Relaxed structures: Ti3GaC

Films of Ti3GaC with (110) faces were cut to different thicknesses. Each has the bulk's composition, and bare surfaces. Indices refer to the conventional cell of the ordered crystal (C2/m). The in-plane lattice was held at the bulk's, and all atoms relaxed.

The (110) surface of Ti3GaC (C2/m), 5.9 Å film, relaxed in r2SCAN:
20
Lattice="8.85 -0.0092 0 -1.316 5.3845 0 0 0 18.2981" pbc="T T F"
Ti 1.412 1.349 6.619
Ti 5.039 1.941 6.928
C 6.899 2.583 7.044
Ti -0.204 3.564 7.39
Ga 4.311 4.625 7.47
Ga 1.961 5.318 7.57
Ti 7.602 0.988 8.116
C 0.664 1.908 8.346
Ti 2.626 2.739 8.614
Ti 6.27 3.407 8.925
Ti 1.266 0.163 9.373
Ti 4.91 0.831 9.684
C 6.872 1.662 9.952
Ti -0.066 2.582 10.182
Ga 4.259 3.636 10.728
Ga 1.908 4.329 10.828
Ti 7.74 0.006 10.908
C 0.636 0.987 11.254
Ti 2.497 1.629 11.37
Ti 6.124 2.221 11.679

The (110) surface of Ti3GaC (C2/m), 5.9 Å film, relaxed in PBEsol:
20
Lattice="8.8059 0.0039 0 -1.3016 5.332 0 0 0 18.2981" pbc="T T F"
Ti 1.379 1.345 6.641
Ti 5.014 1.925 6.962
C 6.87 2.584 7.051
Ti -0.177 3.533 7.401
Ga 4.295 4.58 7.485
Ga 1.944 5.282 7.626
Ti 7.578 0.99 8.108
C 0.658 1.886 8.377
Ti 2.608 2.709 8.617
Ti 6.258 3.397 8.909
Ti 1.245 0.151 9.39
Ti 4.896 0.838 9.681
C 6.845 1.661 9.922
Ti -0.075 2.558 10.19
Ga 4.258 3.597 10.672
Ga 1.907 4.299 10.813
Ti 7.681 0.015 10.897
C 0.634 0.964 11.247
Ti 2.489 1.622 11.336
Ti 6.125 2.202 11.657

The (110) surface of Ti3GaC (C2/m), 8.9 Å film, relaxed in r2SCAN:
30
Lattice="8.85 -0.0092 0 -1.316 5.3845 0 0 0 21.256" pbc="T T F"
Ti 1.265 1.181 6.61
Ti 5.045 1.935 6.898
C 6.926 2.516 6.999
Ti -0.153 3.516 7.37
Ga 4.29 4.587 7.569
Ga 1.934 5.339 7.619
Ti 7.598 0.974 8.137
C 0.667 1.85 8.363
Ti 2.61 2.663 8.519
Ti 6.358 3.454 8.822
Ti 1.235 0.12 9.445
Ti 4.918 0.942 9.666
C 6.851 1.753 9.949
Ti -0.054 2.567 10.176
Ga 4.284 3.68 10.463
Ga 1.937 4.372 10.793
Ti 7.59 0.1 11.08
C 0.686 0.915 11.307
Ti 2.618 1.725 11.59
Ti 6.302 2.547 11.811
Ti -0.137 4.598 12.434
Ti 4.926 0.004 12.737
C 6.87 0.818 12.893
Ti -0.061 1.693 13.119
Ga 4.286 2.713 13.637
Ga 1.931 3.465 13.687
Ti 6.374 4.536 13.886
C 0.611 0.152 14.257
Ti 2.492 0.732 14.358
Ti 6.272 1.486 14.646

The (110) surface of Ti3GaC (C2/m), 8.9 Å film, relaxed in PBEsol:
30
Lattice="8.8059 0.0039 0 -1.3016 5.332 0 0 0 21.256" pbc="T T F"
Ti 1.253 1.198 6.64
Ti 5.023 1.926 6.934
C 6.893 2.524 7.022
Ti -0.143 3.499 7.393
Ga 4.283 4.556 7.578
Ga 1.926 5.304 7.676
Ti 7.575 0.982 8.141
C 0.665 1.851 8.395
Ti 2.599 2.652 8.535
Ti 6.325 3.434 8.833
Ti 1.224 0.133 9.453
Ti 4.91 0.934 9.665
C 6.827 1.743 9.949
Ti -0.057 2.554 10.19
Ga 4.27 3.634 10.477
Ga 1.931 4.352 10.779
Ti 7.56 0.1 11.066
C 0.676 0.91 11.307
Ti 2.593 1.719 11.591
Ti 6.279 2.52 11.803
Ti -0.124 4.551 12.423
Ti 3.602 5.333 12.721
C 6.838 0.803 12.861
Ti -0.072 1.671 13.115
Ga 4.275 2.682 13.58
Ga 1.919 3.43 13.678
Ti 6.344 4.486 13.863
C 0.611 0.129 14.234
Ti 2.48 0.727 14.322
Ti 6.25 1.456 14.616

The (110) surface of Ti3GaC (C2/m), 11.8 Å film, relaxed in r2SCAN:
40
Lattice="8.85 -0.0092 0 -1.316 5.3845 0 0 0 24.2139" pbc="T T F"
Ti 1.306 1.201 6.605
Ti 5.057 1.939 6.869
C 6.93 2.527 6.995
Ti -0.162 3.53 7.363
Ga 4.302 4.605 7.515
Ga 1.951 5.336 7.616
Ti 7.609 0.974 8.121
C 0.677 1.867 8.343
Ti 2.63 2.686 8.534
Ti 6.329 3.441 8.83
Ti 1.233 0.135 9.418
Ti 4.917 0.936 9.644
C 6.856 1.735 9.932
Ti -0.057 2.57 10.173
Ga 4.283 3.675 10.511
Ga 1.929 4.369 10.744
Ti 7.598 0.101 11.059
C 0.69 0.914 11.309
Ti 2.616 1.735 11.536
Ti 6.314 2.531 11.774
Ti -0.092 4.619 12.439
Ti 4.922 0.03 12.678
C 6.848 0.851 12.905
Ti -0.06 1.664 13.155
Ga 4.293 2.78 13.47
Ga 1.939 3.474 13.703
Ti 6.278 4.58 14.041
C 0.681 0.03 14.282
Ti 2.621 0.829 14.57
Ti 6.305 1.63 14.796
Ti -0.108 3.709 15.384
Ti 3.592 4.463 15.68
C 5.544 5.282 15.871
Ti -0.071 0.79 16.093
Ga 4.271 1.813 16.598
Ga 1.919 2.544 16.699
Ti 6.384 3.62 16.851
C -0.708 4.623 17.219
Ti 1.165 5.21 17.345
Ti 6.232 0.564 17.609

The (110) surface of Ti3GaC (C2/m), 11.8 Å film, relaxed in PBEsol:
40
Lattice="8.8059 0.0039 0 -1.3016 5.332 0 0 0 24.2139" pbc="T T F"
Ti 1.274 1.21 6.643
Ti 5.027 1.938 6.923
C 6.892 2.534 7.025
Ti -0.148 3.508 7.393
Ga 4.286 4.573 7.552
Ga 1.933 5.304 7.684
Ti 7.582 0.984 8.134
C 0.671 1.862 8.389
Ti 2.607 2.674 8.552
Ti 6.303 3.426 8.842
Ti 1.218 0.139 9.441
Ti 4.906 0.94 9.656
C 6.829 1.731 9.942
Ti -0.062 2.558 10.193
Ga 4.268 3.639 10.515
Ga 1.925 4.352 10.754
Ti 7.563 0.106 11.065
C 0.681 0.915 11.316
Ti 2.596 1.729 11.543
Ti 6.286 2.515 11.779
Ti -0.085 4.576 12.435
Ti 4.907 0.03 12.67
C 6.822 0.844 12.898
Ti -0.06 1.653 13.149
Ga 4.276 2.739 13.46
Ga 1.934 3.453 13.699
Ti 6.263 4.534 14.021
C 0.674 0.028 14.272
Ti 2.597 0.82 14.558
Ti 6.284 1.62 14.773
Ti -0.102 3.665 15.372
Ti 3.595 4.418 15.662
C 5.53 5.23 15.825
Ti -0.08 0.775 16.08
Ga 4.268 1.787 16.53
Ga 1.915 2.519 16.662
Ti 6.349 3.584 16.821
C -0.691 4.557 17.189
Ti 1.174 5.154 17.291
Ti 6.229 0.549 17.571
